Relaxed structures: Ti5RhSb2

Films of Ti5RhSb2 with (101) faces were cut to different thicknesses. Each has the bulk's composition, and bare surfaces. The in-plane lattice was held at the bulk's, and all atoms relaxed.

Ti5RhSb2 (I4/mcm), relaxed in r2SCAN:
{"group": "I4/mcm", "cell": {"a": 10.443, "c": 5.22}, "sites": [["Rh", "4a", 0, 0, 0.25], ["Sb", "8h", 0.163, 0.337, 0.5], ["Ti", "4b", 0, 0.5, 0.25], ["Ti", "16k", 0.0733, 0.2102, 0]]}

Ti5RhSb2 (I4/mcm), relaxed in PBEsol:
{"group": "I4/mcm", "cell": {"a": 10.379, "c": 5.146}, "sites": [["Rh", "4a", 0, 0, 0.25], ["Sb", "8h", 0.1634, 0.3366, 0.5], ["Ti", "4b", 0, 0.5, 0.25], ["Ti", "16k", 0.0735, 0.2106, 0]]}

The (101) surface of Ti5RhSb2 (I4/mcm), 4.6 Å film, relaxed in r2SCAN:
16
Lattice="7.8321 -0.0062 0 -0.8635 7.7844 0 0 0 16.933" pbc="T T F"
Sb 5.046 4.846 6.744
Sb 2.06 7.444 6.837
Ti 4.427 2.13 7.299
Rh 6.968 1.312 7.436
Ti 1.471 1.96 7.433
Ti -0.722 6.773 7.494
Ti 2.26 4.623 7.567
Ti 7.146 3.837 8.367
Ti 4.223 7.009 8.566
Ti 4.259 4.08 9.439
Ti 1.277 6.229 9.366
Ti 2.929 1.108 9.5
Rh 5.265 1.75 9.497
Ti -0.026 0.938 9.634
Sb 1.477 3.409 10.096
Sb 6.323 6.001 10.189

The (101) surface of Ti5RhSb2 (I4/mcm), 4.6 Å film, relaxed in PBEsol:
16
Lattice="7.7769 0 0 -0.8512 7.7302 0 0 0 16.933" pbc="T T F"
Sb 4.989 4.842 6.764
Sb 2.076 7.399 6.861
Ti 4.392 2.136 7.295
Rh 6.903 1.294 7.435
Ti 1.454 1.94 7.45
Ti -0.687 6.703 7.508
Ti 2.227 4.596 7.58
Ti 7.048 3.776 8.371
Ti 4.249 7.005 8.562
Ti 4.208 4.077 9.425
Ti 1.293 6.184 9.353
Ti 2.918 1.111 9.483
Rh 5.246 1.756 9.498
Ti -0.02 0.915 9.638
Sb 1.445 3.381 10.072
Sb 6.309 5.939 10.169

The (101) surface of Ti5RhSb2 (I4/mcm), 6.9 Å film, relaxed in r2SCAN:
24
Lattice="7.8321 -0.0062 0 -0.8635 7.7844 0 0 0 19.2381" pbc="T T F"
Ti 1.051 2.082 6.734
Sb 4.851 4.885 6.817
Ti 2.103 4.832 7.214
Ti 7.008 6.639 7.274
Rh 6.842 1.109 7.371
Sb 1.766 7.686 7.55
Ti 4.124 2.321 7.66
Ti 7.13 3.742 8.117
Ti 4.29 7.201 8.635
Sb 1.797 3.132 9.271
Ti 0.32 0.811 9.491
Rh 5.591 1.808 9.619
Ti 1.342 5.813 9.619
Ti 4.314 4.244 9.747
Sb 6.459 5.966 9.967
Ti 3.262 1.111 10.603
Ti 7.345 3.55 11.121
Ti 6.262 0.405 11.578
Sb 3.157 6.44 11.688
Rh 4.76 2.975 11.867
Ti 2.406 3.752 11.964
Ti 0.283 6.463 12.024
Sb 0.899 1.415 12.421
Ti 5.497 5.109 12.504

The (101) surface of Ti5RhSb2 (I4/mcm), 6.9 Å film, relaxed in PBEsol:
24
Lattice="7.7769 0 0 -0.8512 7.7302 0 0 0 19.2381" pbc="T T F"
Ti 1.006 2.084 6.762
Sb 4.758 4.914 6.887
Ti 2.005 4.848 7.241
Ti 6.921 6.641 7.318
Rh 6.715 1.148 7.353
Ti 4.128 2.322 7.63
Sb 1.727 7.688 7.634
Ti 7.049 3.742 8.143
Ti 4.237 7.181 8.702
Sb 1.798 3.111 9.253
Ti 0.285 0.828 9.485
Rh 5.568 1.816 9.619
Ti 1.339 5.776 9.619
Ti 4.312 4.187 9.753
Sb 6.416 5.941 9.985
Ti 3.269 1.081 10.536
Ti 7.32 3.5 11.095
Ti 6.228 0.441 11.608
Sb 3.196 6.371 11.604
Rh 4.778 2.883 11.885
Ti 2.439 3.689 11.92
Ti 0.343 6.337 11.998
Sb 0.959 1.351 12.351
Ti 5.483 5.041 12.476

The (101) surface of Ti5RhSb2 (I4/mcm), 9.2 Å film, relaxed in r2SCAN:
32
Lattice="7.8321 -0.0062 0 -0.8635 7.7844 0 0 0 21.5433" pbc="T T F"
Ti 1.122 2.145 6.687
Sb 4.857 4.982 6.873
Ti 2.082 4.797 7.172
Rh 6.893 1.209 7.339
Ti 7.018 6.7 7.37
Sb 1.836 7.732 7.502
Ti 4.157 2.369 7.627
Ti 7.157 3.775 8.118
Ti 4.326 7.276 8.777
Sb 1.799 3.166 9.281
Ti 0.241 0.846 9.489
Ti 1.305 5.853 9.483
Rh 5.559 1.902 9.554
Ti 4.331 4.246 9.719
Sb 6.472 5.99 10.126
Ti 3.23 1.092 10.44
Ti 7.287 3.508 11.103
Sb 3.182 6.394 11.418
Ti 6.186 0.353 11.824
Rh 4.958 2.698 11.989
Ti 2.443 3.76 12.054
Ti 0.516 6.537 12.061
Sb 0.886 1.439 12.262
Ti 5.327 5.107 12.766
Ti 3.36 0.824 13.426
Ti 6.36 2.231 13.916
Sb -0.015 4.658 14.042
Rh 3.624 3.391 14.204
Ti 2.636 5.683 14.174
Ti -0.261 7.593 14.371
Sb 4.796 7.401 14.67
Ti 1.563 2.461 14.857

The (101) surface of Ti5RhSb2 (I4/mcm), 9.2 Å film, relaxed in PBEsol:
32
Lattice="7.7769 0 0 -0.8512 7.7302 0 0 0 21.5433" pbc="T T F"
Ti 1.064 2.138 6.756
Sb 4.781 4.968 6.94
Ti 2.018 4.794 7.228
Rh 6.785 1.202 7.341
Ti 6.958 6.66 7.395
Sb 1.796 7.706 7.579
Ti 4.122 2.361 7.684
Ti 7.069 3.77 8.174
Ti 4.286 7.237 8.795
Sb 1.77 3.146 9.308
Ti 0.248 0.826 9.491
Ti 1.296 5.814 9.516
Rh 5.565 1.894 9.579
Ti 4.276 4.223 9.751
Sb 6.414 5.951 10.126
Ti 3.222 1.083 10.437
Ti 7.224 3.493 11.106
Sb 3.181 6.355 11.418
Ti 6.17 0.353 11.792
Rh 4.882 2.682 11.964
Ti 0.522 6.492 12.027
Ti 2.421 3.749 12.053
Sb 0.9 1.43 12.235
Ti 5.309 5.069 12.749
Ti 3.377 0.806 13.369
Ti 6.324 2.215 13.859
Sb 0.022 4.6 13.964
Ti 2.637 5.646 14.148
Rh 3.662 3.374 14.203
Ti -0.2 7.512 14.315
Sb 4.814 7.338 14.603
Ti 1.605 2.438 14.787

The (101) surface of Ti5RhSb2 (I4/mcm), 11.5 Å film, relaxed in r2SCAN:
40
Lattice="7.8321 -0.0062 0 -0.8635 7.7844 0 0 0 23.8485" pbc="T T F"
Ti 1.086 2.121 6.707
Sb 4.829 4.956 6.861
Ti 2.053 4.767 7.175
Rh 6.882 1.149 7.34
Ti 7.022 6.655 7.349
Sb 1.826 7.704 7.449
Ti 4.09 2.371 7.617
Ti 7.109 3.746 8.103
Ti 4.31 7.265 8.721
Sb 1.744 3.155 9.315
Ti 0.253 0.796 9.509
Rh 5.542 1.867 9.525
Ti 1.306 5.858 9.465
Ti 4.303 4.208 9.737
Sb 6.448 5.949 10.083
Ti 3.228 1.093 10.442
Ti 7.226 3.436 11.135
Sb 3.177 6.409 11.421
Ti 6.195 0.418 11.763
Rh 4.866 2.724 11.924
Ti 0.508 6.609 11.924
Ti 2.428 3.793 12.085
Sb 0.881 1.456 12.428
Ti 5.315 5.148 12.714
Ti 3.423 0.918 13.406
Sb 0.066 4.656 13.765
Ti 6.402 2.327 14.112
Rh 3.939 3.302 14.323
Ti 2.591 5.712 14.34
Ti -0.326 7.319 14.383
Sb 4.772 7.453 14.533
Ti 1.607 2.675 15.128
Ti 5.635 5.066 15.746
Ti 4.599 1.915 16.232
Sb 2.316 0.255 16.4
Rh 3.08 4.556 16.508
Ti 0.705 5.304 16.5
Ti 7.204 0.153 16.673
Sb 7.088 2.932 16.987
Ti 3.816 6.685 17.141

The (101) surface of Ti5RhSb2 (I4/mcm), 11.5 Å film, relaxed in PBEsol:
40
Lattice="7.7769 0 0 -0.8512 7.7302 0 0 0 23.8485" pbc="T T F"
Ti 1.044 2.132 6.774
Sb 4.76 4.95 6.948
Ti 1.999 4.777 7.243
Rh 6.786 1.153 7.346
Ti 6.961 6.628 7.388
Sb 1.787 7.69 7.553
Ti 4.071 2.366 7.694
Ti 7.035 3.742 8.165
Ti 4.271 7.232 8.763
Sb 1.727 3.141 9.348
Ti 0.255 0.796 9.52
Ti 1.292 5.82 9.512
Rh 5.555 1.861 9.563
Ti 4.255 4.193 9.793
Sb 6.392 5.921 10.098
Ti 3.207 1.089 10.455
Ti 7.176 3.434 11.139
Sb 3.167 6.379 11.443
Ti 6.175 0.408 11.76
Rh 4.796 2.667 11.924
Ti 0.505 6.558 11.924
Ti 2.399 3.791 12.089
Sb 0.886 1.454 12.406
Ti 5.298 5.117 12.709
Ti 3.401 0.915 13.394
Sb 0.078 4.61 13.75
Ti 6.372 2.297 14.056
Rh 3.912 3.334 14.285
Ti 2.581 5.679 14.328
Ti -0.315 7.26 14.337
Sb 4.751 7.399 14.5
Ti 1.614 2.645 15.086
Ti 5.619 5.011 15.683
Ti 4.576 1.914 16.154
Sb 2.341 0.226 16.296
Rh 3.073 4.48 16.502
Ti 0.719 5.253 16.461
Ti 7.199 0.119 16.606
Sb 7.069 2.881 16.9
Ti 3.824 6.61 17.075
